Relaxed structures: ZrTiO4

In ZrTiO4, every Ti atom was replaced by Ge or Hf. Each began in the structure of ZrTiO4, and the atoms and the lattice relaxed within its symmetry.

ZrGeO4 (I-4m2), relaxed in PBE (VASP):
{"group": "I-4m2", "cell": {"a": 3.859, "c": 10.335}, "sites": [["Ge", "2d", 0, 0.5, 0.75], ["O", "4e", 0, 0, 0.2115], ["O", "4f", 0, 0.5, 0.5652], ["Zr", "2a", 0, 0, 0]]}

ZrHfO4 (I-4m2), held on the lattice of ZrTiO4, relaxed in PBE (VASP):
{"group": "I-4m2", "cell": {"a": 3.919, "c": 10.263}, "sites": [["Hf", "2d", 0, 0.5, 0.75], ["O", "4e", 0, 0, 0.2067], ["O", "4f", 0, 0.5, 0.5467], ["Zr", "2a", 0, 0, 0]]}
